Computed properties of Ag2HgSnS2Se2 (Fmm2)

The starting structure is a calculated one from the Open Quantum Materials Database.

Our DFT code relaxed the cell in r2SCAN, with our DFT code's soft PAW datasets, plane waves to 500 eV, Gaussian smearing of 0.02 eV. A copy was also relaxed with PBEsol (our DFT code) and the machine-learned potential SevenNet-0.

Computing times, on virtual CPUs of a shared AMD EPYC server
Method | k-points | One run
r2SCAN (our DFT code) | 5×5×5 | 88 s on 1 CPU
r2SCAN (VASP) | 5×5×5 | not given
PBEsol (our DFT code) | 5×5×5 | 67 s on 1 CPU
r2SCAN+rVV10 (our DFT code) | 5×5×5 | 64 s on 1 CPU
HISS (our DFT code) | 2×2×2 | 50 s on 1 CPU
HSE06 (our DFT code) | 2×2×2 | 50 s on 1 CPU
HSE06 (VASP) | 2×2×2 | not given
SevenNet-0 | n/a | under 1 s on 1 CPU
One run is the wall time to compute the 8-atom cell from scratch, at fixed geometry with those k-points, plus any analysis of its bands, orbitals and charges, which differs between methods. Semilocal runs correct the energies, forces and stresses of HISS (our DFT code), HSE06 (our DFT code) and HSE06 (VASP) for a coarse k-mesh, and a single run's time leaves them out.

The formation energy's elemental references include the S8 molecule.

data_Ag2HgSnS2Se2
_symmetry_space_group_name_H-M 'Fmm2'
_symmetry_Int_Tables_number 42
_cell_length_a 8.227
_cell_length_b 8.456
_cell_length_c 12.139
_cell_angle_alpha 90
_cell_angle_beta 90
_cell_angle_gamma 90
loop_
_atom_site_label
_atom_site_fract_x
_atom_site_fract_y
_atom_site_fract_z
S1 0.263 0 0.1137
Se1 0 0.2591 0.3612
Ag1 0.25 0.25 0.0005
Sn1 0 0 0.7346
Hg1 0 0 0.235

Ag has 2 S at 2.52 and 2 Se at 2.66 Å; Sn has 2 S at 2.44 and 2 Se at 2.55 Å; Hg has 2 S at 2.62 and 2 Se at 2.67 Å.

Formation energy (eV/atom): r2SCAN gives −0.305, PBEsol gives −0.224, SevenNet-0 gives −0.241
Bulk modulus (GPa): PBEsol gives 57, SevenNet-0 gives 43
Shear modulus (GPa): PBEsol gives 14, SevenNet-0 gives 5

At 0 K, PBEsol finds no imaginary vibration at the zone centre, though SevenNet-0 finds a vibration that is very soft or unstable.